Relaxed structures: AuAg3Cu8Sn4

One point defect at a time was put into AuAg3Cu8Sn4: Ag-on-Cu antisite (site 6 of 6); Au-on-Ag antisite (next to 2 Ag, 1 Au, 5 Cu and 4 Sn). The perfect cell has 32 atoms. Its lattice was held, and the atoms relaxed.

AuAg3Cu8Sn4 (Cm), relaxed in r2SCAN:
{"group": "Cm", "cell": {"a": 11.357, "b": 8.874, "c": 5.681, "beta": 118.42}, "sites": [["Ag", "2a", 0.4662, 0.5, 0.0887], ["Ag", "4b", 0.0468, 0.2599, 0.412], ["Au", "2a", 0.2015, 0.5, 0.1036], ["Cu", "2a", 0.204, 0, 0.555], ["Cu", "2a", 0.2078, 0, 0.0959], ["Cu", "2a", 0.2154, 0.5, 0.5903], ["Cu", "2a", 0.4598, 0, 0.0829], ["Cu", "4b", 0.0489, 0.25, 0.9293], ["Cu", "4b", 0.2815, 0.2441, 0.4012], ["Sn", "2a", 0.448, 0, 0.5874], ["Sn", "2a", 0.4611, 0.5, 0.5949], ["Sn", "4b", 0.2907, 0.2384, 0.908]]}

AuAg3Cu8Sn4 (Cm), relaxed in PBE:
{"group": "Cm", "cell": {"a": 11.493, "b": 8.982, "c": 5.746, "beta": 118.31}, "sites": [["Ag", "2a", 0.4636, 0.5, 0.0864], ["Ag", "4b", 0.0462, 0.2585, 0.4151], ["Au", "2a", 0.2034, 0.5, 0.0987], ["Cu", "2a", 0.202, 0, 0.5499], ["Cu", "2a", 0.2062, 0, 0.0953], ["Cu", "2a", 0.2131, 0.5, 0.5846], ["Cu", "2a", 0.4661, 0, 0.0918], ["Cu", "4b", 0.0505, 0.2499, 0.9333], ["Cu", "4b", 0.2802, 0.2444, 0.3989], ["Sn", "2a", 0.448, 0, 0.5889], ["Sn", "2a", 0.4598, 0.5, 0.595], ["Sn", "4b", 0.2919, 0.2362, 0.9074]]}

A neutral Ag-on-Cu antisite (site 6 of 6) in AuAg3Cu8Sn4 (Cm), 32-atom cell, relaxed in r2SCAN:
32
Lattice="5.8145 4.4371 -0.0009 5.8145 -4.4371 -0.0009 0.004 -4.4371 -9.7586" pbc="T T T"
Cu 2.925 -4.437 -9.058
Ag 5.825 -4.437 -8.959
Cu 8.805 -4.437 -9.036
Ag 5.758 0 -9.001
Ag 4.341 -6.624 -8.161
Ag 4.341 -2.25 -8.161
Sn 7.346 -6.642 -8.138
Sn 7.346 -2.232 -8.138
Sn 4.314 0 -6.45
Sn 4.364 -4.437 -6.359
Cu 7.252 -4.437 -6.45
Au 7.209 0 -6.262
Cu 5.913 -6.58 -5.682
Cu 5.913 -2.294 -5.682
Cu 2.823 -2.22 -5.683
Cu 8.638 -2.217 -5.684
Cu 5.927 -4.437 -4.177
Ag 2.825 0 -4.132
Cu 5.727 0 -4.052
Cu 8.697 0 -4.057
Ag 1.42 -2.289 -3.333
Sn 4.38 -2.342 -3.301
Ag 7.234 -2.149 -3.334
Sn 10.194 -2.095 -3.302
Sn 1.411 0 -1.593
Au 4.346 0 -1.602
Sn 7.378 0 -1.562
Cu 10.146 0 -1.546
Cu 5.722 -2.25 -0.866
Cu 5.722 2.25 -0.866
Cu 3.035 -2.257 -0.768
Cu 8.85 -2.181 -0.769

A neutral Ag-on-Cu antisite (site 6 of 6) in AuAg3Cu8Sn4 (Cm), 32-atom cell, relaxed in PBE:
32
Lattice="5.8924 4.4908 0.0011 5.8924 -4.4908 0.0011 0.0009 -4.4908 -9.8674" pbc="T T T"
Cu 2.982 -4.491 -9.158
Ag 5.889 -4.491 -9.054
Cu 8.927 -4.491 -9.131
Ag 5.836 0 -9.091
Ag 4.396 -6.707 -8.238
Sn 7.441 -6.719 -8.241
Ag 4.396 -2.275 -8.238
Sn 7.441 -2.263 -8.241
Cu 7.356 -4.491 -6.519
Sn 4.368 0 -6.514
Sn 4.416 -4.491 -6.421
Au 7.298 0 -6.374
Cu 6.001 -6.662 -5.742
Cu 6.001 -2.319 -5.742
Cu 2.835 -2.248 -5.741
Cu 8.728 -2.242 -5.74
Cu 6.03 -4.491 -4.229
Ag 2.88 0 -4.162
Cu 5.826 0 -4.106
Cu 8.752 0 -4.119
Sn 4.43 -2.387 -3.348
Ag 1.429 -2.306 -3.349
Ag 7.322 -2.185 -3.348
Sn 10.322 -2.104 -3.347
Sn 1.441 0 -1.599
Au 4.427 0 -1.633
Sn 7.473 0 -1.573
Cu 10.284 0 -1.549
Cu 5.788 -2.281 -0.869
Cu 5.788 2.281 -0.869
Cu 3.089 -2.279 -0.781
Cu 8.981 -2.211 -0.78

A neutral Au-on-Ag antisite (next to 2 Ag, 1 Au, 5 Cu and 4 Sn) in AuAg3Cu8Sn4 (Cm), 32-atom cell, relaxed in r2SCAN:
32
Lattice="5.8145 4.4371 -0.0009 5.8145 -4.4371 -0.0009 0.004 -4.4371 -9.7586" pbc="T T T"
Cu 8.822 -4.437 -9.039
Ag 5.746 0 -9.034
Cu 2.807 -4.437 -8.938
Cu 5.886 -4.437 -8.91
Ag 4.358 -6.558 -8.225
Sn 7.31 -6.577 -8.157
Ag 4.358 -2.316 -8.225
Sn 7.31 -2.297 -8.157
Cu 7.198 -4.437 -6.477
Sn 4.327 0 -6.499
Sn 4.399 -4.437 -6.386
Au 7.259 0 -6.287
Cu 5.888 -6.613 -5.68
Cu 5.888 -2.261 -5.68
Cu 2.832 -2.219 -5.707
Cu 8.646 -2.218 -5.708
Cu 5.903 -4.437 -4.167
Au 2.808 0 -4.181
Cu 5.717 0 -4.102
Cu 8.792 0 -4.053
Ag 1.426 -2.338 -3.343
Sn 4.385 -2.28 -3.273
Sn 10.2 -2.157 -3.274
Ag 7.24 -2.099 -3.344
Sn 1.445 0 -1.625
Cu 10.146 0 -1.592
Sn 7.316 0 -1.504
Au 4.353 0 -1.342
Cu 3.008 -2.281 -0.793
Cu 5.767 -2.226 -0.836
Cu 8.823 -2.156 -0.794
Cu 5.767 2.226 -0.836

A neutral Au-on-Ag antisite (next to 2 Ag, 1 Au, 5 Cu and 4 Sn) in AuAg3Cu8Sn4 (Cm), 32-atom cell, relaxed in PBE:
32
Lattice="5.8924 4.4908 0.0011 5.8924 -4.4908 0.0011 0.0009 -4.4908 -9.8674" pbc="T T T"
Cu 2.889 -4.491 -9.055
Cu 8.962 -4.491 -9.142
Ag 5.845 0 -9.105
Cu 5.865 -4.491 -9.042
Ag 4.403 -6.654 -8.281
Sn 7.396 -6.629 -8.267
Sn 7.396 -2.353 -8.267
Ag 4.403 -2.327 -8.281
Cu 7.322 -4.491 -6.529
Sn 4.393 0 -6.549
Sn 4.457 -4.491 -6.439
Au 7.358 0 -6.435
Cu 2.837 -2.242 -5.763
Cu 8.729 -2.249 -5.762
Cu 5.995 -6.694 -5.737
Cu 5.995 -2.287 -5.737
Cu 6.044 -4.491 -4.23
Au 2.901 0 -4.191
Cu 5.854 0 -4.154
Cu 8.8 0 -4.124
Ag 1.444 -2.337 -3.345
Sn 4.445 -2.349 -3.332
Ag 7.336 -2.154 -3.344
Sn 10.337 -2.142 -3.331
Sn 1.455 0 -1.619
Cu 10.281 0 -1.575
Sn 7.399 0 -1.513
Au 4.4 0 -1.444
Cu 3.064 -2.306 -0.796
Cu 5.804 -2.251 -0.833
Cu 8.956 -2.185 -0.795
Cu 5.804 2.251 -0.833
